Relaxed structures: PtPd3Ni4

In PtPd3Ni4, a fraction x of the Pt atoms was replaced by Fe. Every composition used one cell of 16 atoms with 2 of these sites, and the atoms and the lattice relaxed.

FePtPd6Ni8 (Cmmm), spin-polarized, relaxed in PBEsol:
{"group": "Cmmm", "cell": {"a": 5.289, "b": 14.23, "c": 5.292}, "sites": [["Fe", "2a", 0, 0, 0], ["Ni", "16r", 0.244, 0.1225, 0.2447], ["Pd", "2b", 0, 0.5, 0], ["Pd", "2d", 0, 0, 0.5], ["Pd", "4i", 0, 0.2516, 0], ["Pd", "4j", 0, 0.2497, 0.5], ["Pt", "2c", 0, 0.5, 0.5]]}

FePd3Ni4 (I4/mmm), spin-polarized, relaxed in r2SCAN:
{"group": "I4/mmm", "cell": {"a": 3.728, "c": 14.383}, "sites": [["Fe", "2a", 0, 0, 0], ["Ni", "8g", 0, 0.5, 0.1213], ["Pd", "2b", 0, 0, 0.5], ["Pd", "4e", 0, 0, 0.2527]]}
